Relaxed structures: Fe3Ni13

In Fe3Ni13, one Ni atom in 39 (next to 12 Ni) was replaced by Co, Pd or Au. All runs used one cell of 48 atoms, in which the atoms and the lattice relaxed.

Fe3Ni13 (P-6m2), spin-polarized, relaxed in PBEsol:
{"group": "P-6m2", "cell": {"a": 4.926, "c": 8.029}, "sites": [["Fe", "1a", 0, 0, 0], ["Fe", "2i", "2/3", "1/3", 0.2497], ["Ni", "1d", "1/3", "2/3", 0.5], ["Ni", "3j", 0.0034, 0.5017, 0], ["Ni", "3k", 0.3293, 0.1647, 0.5], ["Ni", "6n", 0.1665, 0.333, 0.2494]]}

Co substituting for Ni (next to 12 Ni) in Fe3Ni13 (P-6m2), 1 in 39, spin-polarized, relaxed in PBEsol:
{"group": "P-62m", "cell": {"a": 8.534, "c": 8.03}, "sites": [["Co", "1b", 0, 0, 0.5], ["Fe", "3f", 0, 0.6661, 0], ["Fe", "6i", 0, 0.3338, 0.2498], ["Ni", "2d", "1/3", "2/3", 0.5], ["Ni", "3f", 0, 0.165, 0], ["Ni", "3g", 0, 0.5024, 0.5], ["Ni", "6i", 0, 0.8345, 0.251], ["Ni", "6j", 0.1685, 0.5017, 0], ["Ni", "6k", 0.1647, 0.8317, 0.5], ["Ni", "12l", 0.1664, 0.667, 0.2492]]}

Pd substituting for Ni (next to 12 Ni) in Fe3Ni13 (P-6m2), 1 in 39, spin-polarized, relaxed in PBEsol:
{"group": "P-62m", "cell": {"a": 8.559, "c": 8.054}, "sites": [["Fe", "3f", 0, 0.6649, 0], ["Fe", "6i", 0, 0.3327, 0.2499], ["Ni", "2d", "1/3", "2/3", 0.5], ["Ni", "3f", 0, 0.1652, 0], ["Ni", "3g", 0, 0.5015, 0.5], ["Ni", "6i", 0, 0.8293, 0.2446], ["Ni", "6j", 0.1686, 0.5011, 0], ["Ni", "6k", 0.167, 0.8275, 0.5], ["Ni", "12l", 0.1665, 0.6652, 0.249], ["Pd", "1b", 0, 0, 0.5]]}

Au substituting for Ni (next to 12 Ni) in Fe3Ni13 (P-6m2), 1 in 39, spin-polarized, relaxed in PBEsol:
{"group": "P-62m", "cell": {"a": 8.573, "c": 8.066}, "sites": [["Au", "1b", 0, 0, 0.5], ["Fe", "3f", 0, 0.6642, 0], ["Fe", "6i", 0, 0.333, 0.2495], ["Ni", "2d", "1/3", "2/3", 0.5], ["Ni", "3f", 0, 0.1654, 0], ["Ni", "3g", 0, 0.5016, 0.5], ["Ni", "6i", 0, 0.8276, 0.2424], ["Ni", "6j", 0.1689, 0.501, 0], ["Ni", "6k", 0.1687, 0.8264, 0.5], ["Ni", "12l", 0.1665, 0.6648, 0.2489]]}
